Relaxed structures: HfNCl

Sheets with different numbers of (001) layers were taken from layered HfNCl, stacked as in the bulk. Each sheet stands free in vacuum, and its atoms and in-plane lattice relaxed.

HfNCl (Pmmn), relaxed in PBE+D3(BJ) (GPAW):
{"group": "Pmmn", "origin": 2, "cell": {"a": 3.487, "b": 4.143, "c": 8.002}, "sites": [["Cl", "2a", 0.25, 0.25, 0.6519], ["Hf", "2b", 0.25, 0.75, 0.1093], ["N", "2a", 0.25, 0.25, 0.0445]]}

A sheet of HfNCl (Pmmn), 1 layer, relaxed in PBE+D3(BJ) (GPAW):
6
Lattice="4.1374 0 0 0 3.4838 0 0 0 18.563" pbc="T T F"
Cl 0 0 6.48
Hf 0 1.742 8.402
N 2.069 1.742 8.929
N 0 0 9.634
Hf 2.069 0 10.161
Cl 2.069 1.742 12.083

A sheet of HfNCl (Pmmn), 2 layers, relaxed in PBE+D3(BJ) (GPAW):
12
Lattice="4.1399 0 0 0 3.4851 0 0 0 26.5837" pbc="T T F"
Cl 0 0 6.473
Hf 0 1.743 8.394
N 2.07 1.743 8.918
N 0 0 9.625
Hf 2.07 0 10.149
Cl 2.07 1.743 12.062
Cl 0 0 14.522
Hf 0 1.743 16.435
N 2.07 1.743 16.958
N 0 0 17.666
Hf 2.07 0 18.19
Cl 2.07 1.743 20.111
